Relaxed structures: Cr2Si

Biaxial strain was applied to Cr2Si in the (11-20) plane. Positive strain is tensile. The atoms and the rest of the lattice relaxed, so that the only stress is the imposed one.

Cr2Si (P-3m1), -0.8% biaxial strain in the (11-20) plane, spin-polarized, relaxed in PBE (VASP) (doubtful):
{"group": "C2/m", "cell": {"a": 7.012, "b": 4.109, "c": 4.917, "beta": 90.0}, "sites": [["Cr", "2a", 0, 0, 0], ["Cr", "2c", 0, 0, 0.5], ["Cr", "4i", 0.1665, 0.5, 0.3224], ["Si", "4i", 0.1675, 0.5, 0.8148]]}

Cr2Si (P-3m1), -1.6% biaxial strain in the (11-20) plane, spin-polarized, relaxed in PBE (VASP) (doubtful):
{"group": "C2/m", "cell": {"a": 6.956, "b": 4.135, "c": 4.877, "beta": 90.0}, "sites": [["Cr", "2a", 0, 0, 0], ["Cr", "2c", 0, 0, 0.5], ["Cr", "4i", 0.1664, 0.5, 0.3217], ["Si", "4i", 0.1681, 0.5, 0.8152]]}

Cr2Si (P-3m1), -2.4% biaxial strain in the (11-20) plane, spin-polarized, relaxed in PBE (VASP) (doubtful):
{"group": "C2/m", "cell": {"a": 6.899, "b": 4.162, "c": 4.838, "beta": 90.0}, "sites": [["Cr", "2a", 0, 0, 0], ["Cr", "2c", 0, 0, 0.5], ["Cr", "4i", 0.1664, 0.5, 0.3209], ["Si", "4i", 0.1687, 0.5, 0.8153]]}

Cr2Si (P-3m1), -2.4% biaxial strain in the (11-20) plane, other dimensions held, spin-polarized, relaxed in PBE (VASP) (doubtful):
{"group": "C2/m", "cell": {"a": 6.899, "b": 4.081, "c": 4.838, "beta": 90.0}, "sites": [["Cr", "2a", 0, 0, 0], ["Cr", "2c", 0, 0, 0.5], ["Cr", "4i", 0.1666, 0.5, 0.3223], ["Si", "4i", 0.1676, 0.5, 0.8169]]}
